Relaxed structures: Zn2As2O7

In Zn2As2O7, a fraction x of the Zn atoms was replaced by Cd. Every composition used one cell of 22 atoms with 4 of these sites, and the atoms and the lattice relaxed.

Zn2As2O7 (C2/c), relaxed in r2SCAN:
{"group": "C2/c", "cell": {"a": 7.063, "b": 8.388, "c": 9.681, "beta": 108.44}, "sites": [["As", "8f", 0.2084, 0.0031, 0.7042], ["O", "4e", 0, 0.065, 0.75], ["O", "8f", 0.1059, 0.4875, 0.6365], ["O", "8f", 0.1721, 0.1592, 0.1022], ["O", "8f", 0.2471, 0.1646, 0.6135], ["Zn", "8f", 0.0351, 0.3152, 0.4834]]}

Zn2As2O7 (C2/c), relaxed in PBEsol:
{"group": "C2/c", "cell": {"a": 7.118, "b": 8.374, "c": 9.704, "beta": 108.92}, "sites": [["As", "8f", 0.2071, 0.003, 0.7041], ["O", "4e", 0, 0.0685, 0.75], ["O", "8f", 0.1043, 0.4868, 0.6358], ["O", "8f", 0.1693, 0.1594, 0.1002], ["O", "8f", 0.2479, 0.1668, 0.6148], ["Zn", "8f", 0.0376, 0.3159, 0.4811]]}

Zn2As2O7 (C2/c), relaxed in r2SCAN+rVV10:
{"group": "C2/c", "cell": {"a": 6.913, "b": 8.365, "c": 9.618, "beta": 107.47}, "sites": [["As", "8f", 0.2144, 0.0028, 0.7035], ["O", "4e", 0, 0.0601, 0.75], ["O", "8f", 0.1018, 0.4877, 0.6364], ["O", "8f", 0.1833, 0.1579, 0.0987], ["O", "8f", 0.2496, 0.3316, 0.3848], ["Zn", "8f", 0.0282, 0.3126, 0.4869]]}

Zn2As2O7 (C2/c), relaxed in HSE06:
{"group": "C2/c", "cell": {"a": 7.208, "b": 8.418, "c": 9.743, "beta": 109.19}, "sites": [["As", "8f", 0.2026, 0.0042, 0.7054], ["O", "4e", 0, 0.0686, 0.75], ["O", "8f", 0.1122, 0.4884, 0.6365], ["O", "8f", 0.1609, 0.1594, 0.108], ["O", "8f", 0.2431, 0.16, 0.6117], ["Zn", "8f", 0.0411, 0.3175, 0.4801]]}

Zn2As2O7 (C2/c), relaxed in HISS+SOC:
{"group": "C2/c", "cell": {"a": 7.115, "b": 8.366, "c": 9.698, "beta": 108.9}, "sites": [["As", "8f", 0.2048, 0.0032, 0.7053], ["O", "4e", 0, 0.0626, 0.75], ["O", "8f", 0.1106, 0.4874, 0.6374], ["O", "8f", 0.1632, 0.1604, 0.1082], ["O", "8f", 0.2433, 0.159, 0.6114], ["Zn", "8f", 0.0395, 0.3173, 0.4815]]}

Zn3CdAs4O14 (P1), relaxed in r2SCAN:
22
Lattice="3.4363 -4.3349 -0.2453 3.3355 4.2427 -0.1948 -3.9085 0.0999 9.5787" pbc="T T T"
Zn 5.081 -0.654 -0.315
Cd 1.714 0.33 -0.085
O 3.968 0.675 0.806
O 3.527 3.418 0.808
O 1.263 2.107 1.257
As 4.049 2.085 1.69
O 2.352 -1.614 2.12
As 0.533 2.18 2.762
O 3.39 1.952 3.228
O 4.476 -0.853 3.465
O 0.611 0.735 3.552
Zn 3.351 0.404 4.581
Zn -0.311 -0.581 4.65
O 1.911 -0.759 5.39
O -1.408 0.787 5.804
O -0.495 -2.174 5.928
As 2.268 -2.092 6.359
O 0.503 2.576 6.961
As -1.179 -2.107 7.463
O 1.563 -2.126 7.876
O 2.29 0.702 8.096
O -0.717 -0.761 8.355

Zn3CdAs4O14 (P1), relaxed in PBEsol:
22
Lattice="3.4125 -4.3397 -0.2492 3.317 4.2509 -0.1963 -3.8897 0.1004 9.6121" pbc="T T T"
Zn 5.045 -0.649 -0.316
Cd 1.701 0.327 -0.087
O 3.921 0.664 0.804
O 3.502 3.444 0.807
O 1.288 2.108 1.259
As 4.002 2.087 1.691
O 2.337 -1.615 2.116
As 0.547 2.177 2.775
O 3.35 1.957 3.247
O 4.453 -0.839 3.475
O 0.641 0.72 3.565
Zn 3.318 0.4 4.59
Zn -0.3 -0.578 4.668
O 1.874 -0.747 5.404
O -1.405 0.776 5.817
O -0.481 -2.178 5.939
As 2.232 -2.095 6.375
O 0.495 2.612 6.99
As -1.161 -2.109 7.492
O 1.518 -2.134 7.904
O 2.277 0.694 8.124
O -0.711 -0.743 8.385

Zn3CdAs4O14 (P1), relaxed in HSE06:
22
Lattice="3.5114 -4.38 -0.2319 3.3426 4.2334 -0.1621 -3.8921 0.1533 9.5596" pbc="T T T"
Zn 5.15 -0.686 -0.291
Cd 1.747 0.347 -0.08
O 4.014 0.657 0.831
O 3.59 3.386 0.829
O 1.27 2.121 1.277
As 4.108 2.063 1.711
O 2.411 -1.68 2.126
As 4.024 -2.188 2.531
O 3.437 1.946 3.241
O 4.535 -0.89 3.47
O 0.588 0.76 3.568
Zn -0.385 -0.566 4.602
Zn 3.467 0.437 4.623
O 2.103 -0.771 5.419
O -1.43 0.837 5.811
O -0.458 -2.109 5.928
As 2.389 -2.101 6.383
O 0.539 2.443 7.061
As -1.119 -2.09 7.469
O 1.625 -2.107 7.868
O 2.411 0.712 8.124
O -0.689 -0.748 8.368

ZnCdAs2O7 (Cc), relaxed in PBEsol (doubtful: two programs disagree under PBEsol):
{"group": "Cc", "cell": {"a": 6.861, "b": 8.785, "c": 9.612, "beta": 103.65}, "sites": [["As", "4a", 0.2243, 0.0111, 0.703], ["As", "4a", 0.2725, 0.496, 0.7969], ["Cd", "4a", 0.0001, 0.3021, 0.9949], ["O", "4a", 0.103, 0.4851, 0.6384], ["O", "4a", 0.2304, 0.1515, 0.1131], ["O", "4a", 0.2321, 0.1699, 0.6057], ["O", "4a", 0.2438, 0.3444, 0.3883], ["O", "4a", 0.2925, 0.3366, 0.8979], ["O", "4a", 0.3926, 0.0094, 0.8628], ["O", "4a", 0.4979, 0.4578, 0.2531], ["Zn", "4a", 0.0108, 0.3106, 0.4961]]}

ZnCdAs2O7 (Cc), relaxed in r2SCAN+rVV10:
{"group": "Cc", "cell": {"a": 6.852, "b": 8.74, "c": 9.551, "beta": 103.3}, "sites": [["As", "4a", 0.225, 0.0113, 0.7039], ["As", "4a", 0.2728, 0.4965, 0.7961], ["Cd", "4a", 0.0005, 0.3009, 0.9946], ["O", "4a", 0.1056, 0.4858, 0.6384], ["O", "4a", 0.2317, 0.1695, 0.6062], ["O", "4a", 0.2334, 0.1508, 0.1138], ["O", "4a", 0.243, 0.3445, 0.3871], ["O", "4a", 0.2921, 0.3378, 0.8971], ["O", "4a", 0.3897, 0.01, 0.8632], ["O", "4a", 0.4977, 0.4619, 0.2517], ["Zn", "4a", 0.0085, 0.3102, 0.4977]]}

ZnCdAs2O7 (Cc), relaxed in HSE06:
{"group": "Cc", "cell": {"a": 6.943, "b": 8.834, "c": 9.658, "beta": 104.77}, "sites": [["As", "4a", 0.2171, 0.0118, 0.7036], ["As", "4a", 0.2773, 0.4955, 0.7969], ["Cd", "4a", 0.4991, 0.1938, 0.4962], ["O", "4a", 0.108, 0.4829, 0.6398], ["O", "4a", 0.2173, 0.1483, 0.1154], ["O", "4a", 0.2289, 0.1658, 0.6058], ["O", "4a", 0.2486, 0.3484, 0.3879], ["O", "4a", 0.2982, 0.3396, 0.8977], ["O", "4a", 0.3889, 0.0104, 0.8607], ["O", "4a", 0.4981, 0.4604, 0.2552], ["Zn", "4a", 0.0185, 0.3109, 0.4908]]}

ZnCdAs2O7 (Cc), relaxed in HISS+SOC:
{"group": "Cc", "cell": {"a": 6.843, "b": 8.772, "c": 9.601, "beta": 104.0}, "sites": [["As", "4a", 0.2222, 0.0099, 0.7032], ["As", "4a", 0.2747, 0.4944, 0.7971], ["Cd", "4a", 0.4999, 0.1956, 0.4975], ["O", "4a", 0.1069, 0.4852, 0.6407], ["O", "4a", 0.2257, 0.1654, 0.6058], ["O", "4a", 0.2283, 0.1488, 0.113], ["O", "4a", 0.251, 0.3492, 0.3887], ["O", "4a", 0.291, 0.338, 0.8964], ["O", "4a", 0.3908, 0.0099, 0.8597], ["O", "4a", 0.4988, 0.4764, 0.2529], ["Zn", "4a", 0.0106, 0.3117, 0.495]]}

ZnCd3As4O14 (C2), relaxed in PBEsol:
{"group": "C2", "cell": {"a": 6.858, "b": 8.902, "c": 9.684, "beta": 101.61}, "sites": [["As", "4c", 0.2251, 0.5036, 0.6963], ["As", "4c", 0.2292, 0.4966, 0.213], ["Cd", "2a", 0, 0.2019, 0], ["Cd", "2a", 0, 0.8114, 0], ["Cd", "2b", 0, 0.2096, 0.5], ["O", "4c", 0.01, 0.4516, 0.271], ["O", "4c", 0.0989, 0.0021, 0.6357], ["O", "4c", 0.1249, 0.0105, 0.1432], ["O", "4c", 0.2086, 0.666, 0.6059], ["O", "4c", 0.2248, 0.6575, 0.122], ["O", "4c", 0.2426, 0.848, 0.3983], ["O", "4c", 0.2457, 0.3435, 0.1124], ["Zn", "2b", 0, 0.8182, 0.5]]}

ZnCd3As4O14 (C2), relaxed in HSE06:
{"group": "C2", "cell": {"a": 6.899, "b": 8.952, "c": 9.707, "beta": 102.22}, "sites": [["As", "4c", 0.2202, 0.0034, 0.6968], ["As", "4c", 0.2277, 0.9958, 0.2114], ["Cd", "2a", 0, 0.3113, 0], ["Cd", "2a", 0, 0.6995, 0], ["Cd", "2b", 0, 0.7047, 0.5], ["O", "4c", 0.006, 0.9588, 0.2616], ["O", "4c", 0.1061, 0.4996, 0.6362], ["O", "4c", 0.1225, 0.5097, 0.1472], ["O", "4c", 0.2054, 0.163, 0.6068], ["O", "4c", 0.2241, 0.1543, 0.1218], ["O", "4c", 0.2434, 0.8461, 0.1111], ["O", "4c", 0.2497, 0.8523, 0.6009], ["Zn", "2b", 0, 0.3184, 0.5]]}

ZnCd3As4O14 (C2), relaxed in HISS+SOC:
{"group": "C2", "cell": {"a": 6.846, "b": 8.891, "c": 9.68, "beta": 102.22}, "sites": [["As", "4c", 0.2206, 0.5033, 0.697], ["As", "4c", 0.229, 0.4956, 0.2112], ["Cd", "2a", 0, 0.1981, 0], ["Cd", "2a", 0, 0.8101, 0], ["Cd", "2b", 0, 0.2029, 0.5], ["O", "4c", 0.0052, 0.4651, 0.2593], ["O", "4c", 0.1065, 0.9984, 0.6365], ["O", "4c", 0.1204, 0.0086, 0.1485], ["O", "4c", 0.2064, 0.6625, 0.6069], ["O", "4c", 0.2265, 0.6536, 0.1214], ["O", "4c", 0.2429, 0.346, 0.1114], ["O", "4c", 0.2474, 0.3526, 0.601], ["Zn", "2b", 0, 0.8172, 0.5]]}

Cd2As2O7 (C2/c), relaxed in PBEsol (doubtful: two programs disagree under PBEsol):
{"group": "C2/c", "cell": {"a": 6.959, "b": 9.07, "c": 9.757, "beta": 101.7}, "sites": [["As", "8f", 0.2279, 0.0042, 0.7045], ["Cd", "8f", 0.0006, 0.3039, 0.995], ["O", "4e", 0, 0.0341, 0.75], ["O", "8f", 0.1121, 0.4995, 0.141], ["O", "8f", 0.2282, 0.1538, 0.113], ["O", "8f", 0.2435, 0.1575, 0.6096]]}

Cd2As2O7 (C2/c), relaxed in r2SCAN+rVV10:
{"group": "C2/c", "cell": {"a": 6.971, "b": 9.007, "c": 9.7, "beta": 101.41}, "sites": [["As", "8f", 0.2275, 0.0043, 0.7058], ["Cd", "8f", 0.0007, 0.3025, 0.995], ["O", "4e", 0, 0.0308, 0.75], ["O", "8f", 0.1152, 0.4993, 0.1404], ["O", "8f", 0.229, 0.1531, 0.1141], ["O", "8f", 0.2442, 0.1574, 0.6112]]}
